Relaxed structures: CoNiGeSi

Films of CoNiGeSi with (110) faces were cut to different thicknesses. Each has the bulk's composition, and bare surfaces. Indices refer to the conventional cell of the ordered crystal (Pmm2). On the tetragonal axes of the simpler crystal in which Si and Ge aren't told apart, (110) is of the type {110}. The in-plane lattice was held at the bulk's, and all atoms relaxed.

CoNiGeSi (Pmm2), relaxed in r2SCAN (VASP):
{"group": "Pmm2", "cell": {"a": 2.984, "b": 3.357, "c": 4.747}, "sites": [["Co", "1a", 0, 0, 0.3418], ["Ge", "1d", 0.5, 0.5, 0.1622], ["Ni", "1d", 0.5, 0.5, 0.6634], ["Si", "1a", 0, 0, 0.8326]]}

The (110) surface of CoNiGeSi (Pmm2), 4.4 Å film, relaxed in r2SCAN (VASP) (doubtful: the cells may differ in a second way, such as a distortion that only some of them made, so their differences needn't come from the stated change):
8
Lattice="4.4913 0 0 0 4.7467 0 0 0 15.2225" pbc="T T F"
Ge 4.098 3.984 6.282
Ni 4.098 1.593 6.454
Si 1.852 0.774 6.621
Co 1.852 3.143 6.735
Co 4.098 3.143 8.487
Si 4.098 0.774 8.601
Ni 1.852 1.593 8.769
Ge 1.852 3.984 8.941

The (110) surface of CoNiGeSi (Pmm2), 6.7 Å film, relaxed in r2SCAN (VASP) (doubtful: the cell's symmetry or starting geometry may have kept it from a lower structure):
12
Lattice="4.4913 0 0 0 4.7467 0 0 0 17.4449" pbc="T T F"
Ge 4.158 3.957 6.379
Si 1.905 0.783 6.517
Ni 4.153 1.585 6.596
Co 1.926 3.129 6.625
Si 3.967 0.773 8.722
Ni 1.721 1.611 8.722
Co 3.967 3.173 8.722
Ge 1.721 4.016 8.722
Ni 3.78 1.585 10.849
Co 1.516 3.129 10.82
Si 1.537 0.783 10.928
Ge 3.775 3.957 11.066

The (110) surface of CoNiGeSi (Pmm2), 6.7 Å film, relaxed in PBEsol (VASP) (doubtful: the cell's symmetry or starting geometry may have kept it from a lower structure):
12
Lattice="4.4755 0 0 0 4.7537 0 0 0 17.4449" pbc="T T F"
Ge 4.03 3.963 6.389
Si 1.791 0.786 6.515
Ni 4.031 1.59 6.593
Co 1.797 3.132 6.622
Si 3.953 0.774 8.722
Ni 1.715 1.615 8.722
Co 3.953 3.17 8.722
Ge 1.715 4.022 8.722
Co 1.633 3.132 10.823
Si 1.638 0.786 10.93
Ni 3.875 1.59 10.852
Ge 3.875 3.963 11.056

The (110) surface of CoNiGeSi (Pmm2), 8.9 Å film, relaxed in r2SCAN (VASP) (doubtful: the cells may differ in a second way, such as a distortion that only some of them made, so their differences needn't come from the stated change):
16
Lattice="4.4913 0 0 0 4.7467 0 0 0 19.6674" pbc="T T F"
Ge 3.835 3.954 6.285
Ni 3.835 1.581 6.461
Si 1.59 0.806 6.599
Co 1.59 3.121 6.671
Si 3.835 0.779 8.58
Co 3.835 3.158 8.573
Ge 1.59 3.986 8.802
Ni 1.59 1.602 8.905
Ni 3.835 1.602 10.762
Ge 3.835 3.986 10.865
Si 1.59 0.779 11.087
Co 1.59 3.158 11.095
Co 3.835 3.121 12.996
Si 3.835 0.806 13.069
Ni 1.59 1.581 13.207
Ge 1.59 3.954 13.382
